Relaxed structures: MgHgZnS3

In MgHgZnS3, every Zn atom was replaced by Be or Cd. Each began in the structure of MgHgZnS3, and the atoms and the lattice relaxed within its symmetry.

MgHgZnS3 (P3m1), relaxed in PBEsol (VASP):
{"group": "P3m1", "cell": {"a": 3.971, "c": 19.619}, "sites": [["Hg", "1b", "1/3", "2/3", 0.512], ["Hg", "1c", "2/3", "1/3", 0.1661], ["Mg", "1a", 0, 0, 0.3346], ["Mg", "1b", "1/3", "2/3", 0.9884], ["S", "1a", 0, 0, 0.4588], ["S", "1a", 0, 0, 0.7932], ["S", "1b", "1/3", "2/3", 0.1127], ["S", "1b", "1/3", "2/3", 0.6403], ["S", "1c", "2/3", "1/3", 0.294], ["S", "1c", "2/3", "1/3", 0.9467], ["Zn", "1a", 0, 0, 0.6747], ["Zn", "1c", "2/3", "1/3", 0.8285]]}

MgHgZnS3 (P3m1), relaxed in WC (Quantum ESPRESSO):
{"group": "P3m1", "cell": {"a": 3.972, "c": 19.64}, "sites": [["Hg", "1b", "1/3", "2/3", 0.5123], ["Hg", "1c", "2/3", "1/3", 0.1662], ["Mg", "1a", 0, 0, 0.3347], ["Mg", "1b", "1/3", "2/3", 0.9882], ["S", "1a", 0, 0, 0.4588], ["S", "1a", 0, 0, 0.7931], ["S", "1b", "1/3", "2/3", 0.1125], ["S", "1b", "1/3", "2/3", 0.6405], ["S", "1c", "2/3", "1/3", 0.294], ["S", "1c", "2/3", "1/3", 0.9465], ["Zn", "1a", 0, 0, 0.6748], ["Zn", "1c", "2/3", "1/3", 0.8284]]}

MgHgZnS3 (P3m1), relaxed in LDA (SIESTA):
{"group": "P3m1", "cell": {"a": 3.951, "c": 19.492}, "sites": [["Hg", "1b", "1/3", "2/3", 0.5116], ["Hg", "1c", "2/3", "1/3", 0.1661], ["Mg", "1a", 0, 0, 0.3349], ["Mg", "1b", "1/3", "2/3", 0.9886], ["S", "1a", 0, 0, 0.4593], ["S", "1a", 0, 0, 0.7932], ["S", "1b", "1/3", "2/3", 0.1133], ["S", "1b", "1/3", "2/3", 0.6399], ["S", "1c", "2/3", "1/3", 0.2942], ["S", "1c", "2/3", "1/3", 0.9466], ["Zn", "1a", 0, 0, 0.6746], ["Zn", "1c", "2/3", "1/3", 0.8277]]}

MgHgCdS3 (P3m1), relaxed in PBEsol (VASP):
{"group": "P3m1", "cell": {"a": 4.104, "c": 19.963}, "sites": [["Cd", "1a", 0, 0, 0.6668], ["Cd", "1c", "2/3", "1/3", 0.8369], ["Hg", "1b", "1/3", "2/3", 0.4971], ["Hg", "1c", "2/3", "1/3", 0.1681], ["Mg", "1a", 0, 0, 0.3298], ["Mg", "1b", "1/3", "2/3", 0.9996], ["S", "1a", 0, 0, 0.4524], ["S", "1a", 0, 0, 0.7935], ["S", "1b", "1/3", "2/3", 0.1224], ["S", "1b", "1/3", "2/3", 0.6244], ["S", "1c", "2/3", "1/3", 0.2954], ["S", "1c", "2/3", "1/3", 0.9637]]}

MgHgCdS3 (P3m1), relaxed in WC (Quantum ESPRESSO):
{"group": "P3m1", "cell": {"a": 4.102, "c": 19.943}, "sites": [["Cd", "1a", 0, 0, 0.6668], ["Cd", "1c", "2/3", "1/3", 0.8369], ["Hg", "1b", "1/3", "2/3", 0.4971], ["Hg", "1c", "2/3", "1/3", 0.1681], ["Mg", "1a", 0, 0, 0.3297], ["Mg", "1b", "1/3", "2/3", 0.9995], ["S", "1a", 0, 0, 0.4523], ["S", "1a", 0, 0, 0.7935], ["S", "1b", "1/3", "2/3", 0.1223], ["S", "1b", "1/3", "2/3", 0.6244], ["S", "1c", "2/3", "1/3", 0.2956], ["S", "1c", "2/3", "1/3", 0.9638]]}

MgHgCdS3 (P3m1), relaxed in LDA (SIESTA):
{"group": "P3m1", "cell": {"a": 4.083, "c": 19.735}, "sites": [["Cd", "1a", 0, 0, 0.6668], ["Cd", "1c", "2/3", "1/3", 0.8361], ["Hg", "1b", "1/3", "2/3", 0.4967], ["Hg", "1c", "2/3", "1/3", 0.1678], ["Mg", "1a", 0, 0, 0.3299], ["Mg", "1b", "1/3", "2/3", 0.9991], ["S", "1a", 0, 0, 0.4532], ["S", "1a", 0, 0, 0.7936], ["S", "1b", "1/3", "2/3", 0.1229], ["S", "1b", "1/3", "2/3", 0.6247], ["S", "1c", "2/3", "1/3", 0.2959], ["S", "1c", "2/3", "1/3", 0.9632]]}

MgHgCdS3 (P3m1), held on the lattice of MgHgZnS3, relaxed in PBEsol (VASP):
{"group": "P3m1", "cell": {"a": 3.971, "c": 19.619}, "sites": [["Cd", "1a", 0, 0, 0.6679], ["Cd", "1c", "2/3", "1/3", 0.8385], ["Hg", "1b", "1/3", "2/3", 0.4976], ["Hg", "1c", "2/3", "1/3", 0.1694], ["Mg", "1a", 0, 0, 0.3293], ["Mg", "1b", "1/3", "2/3", 0.9997], ["S", "1a", 0, 0, 0.4504], ["S", "1a", 0, 0, 0.7932], ["S", "1b", "1/3", "2/3", 0.1211], ["S", "1b", "1/3", "2/3", 0.6234], ["S", "1c", "2/3", "1/3", 0.2954], ["S", "1c", "2/3", "1/3", 0.9641]]}
